Monoclinic Sn2GeSi2C from first principles

Sn2GeSi2C was modelled from Ge3Si2C (Cm; itself made from Si by substitution) by replacing 66.7% of the Ge by Sn in an ordered pattern.

The geometry is from r2SCAN (VASP, 520 eV cutoff) under symmetry constraints. Values from PBEsol (GPAW) follow a separate relaxation.

Computing times, on virtual CPUs of a shared Intel Xeon server
Method | k-points | One run
r2SCAN (VASP) | 12×12×8 | not given
PBEsol (GPAW) | 12×12×8 | 3.8 min on 8 CPUs
One run is the wall time to compute the 6-atom cell from scratch, at fixed geometry with those k-points, plus any analysis of its bands, orbitals and charges, which differs between methods.

The formation energy's elemental references include diamond-cubic C. Optical values are for the mean permittivity over polarisations, from direct transitions, broadened by 0.1 eV or more, and lack excitons, local fields and phonons. They have a k-mesh of their own (20×20×14), which can leave them a few per cent off. Free electrons have Gaussian fillings of 0.2 eV here, and an assumed damping of 0.1 eV. In tests on known metals, the reflectance of orange or red light was typically 5 points off, but up to 30 in coloured ones such as copper and gold. In tests on known crystals, the index and extinction at 193 nm were typically 0.1 off, and at times 0.6. The density of states is a broadened average over interpolated bands, and can be 20% or more from the value at the Fermi level itself.

Monoclinic, Cm (No. 8), with a = 13.080 Å, b = 3.790 Å, c = 5.543 Å, β = 114.9°
C 2a (0.0007, 0, 0.467)
Si 2a (0.5024, 0, 0.304), 2a (0.6517, 0, 0.176)
Sn 2a (0.8515, 0, 0.562), 2a (0.1456, 0, 0.866)
Ge 2a (0.3480, 0, 0.875)

Property | r2SCAN | PBEsol
Formation energy (eV/atom) | 0.439 | 0.417
Volume per atom (Å³) | 20.77 | 20.48
Reflectance at 589 nm (%) | 39.9 | 44.3
Refractive index at 589 nm | 4.24 | 4.36
Extinction coefficient at 193 nm | 2.64 | 2.55
Density of states within 0.4 eV of E_F (states/eV per atom) | 0.14 | 0.19

It has no band gap in r2SCAN, and the states at the Fermi level are mainly Sn p, Si p and Ge p.

In r2SCAN it is unstable against its elements.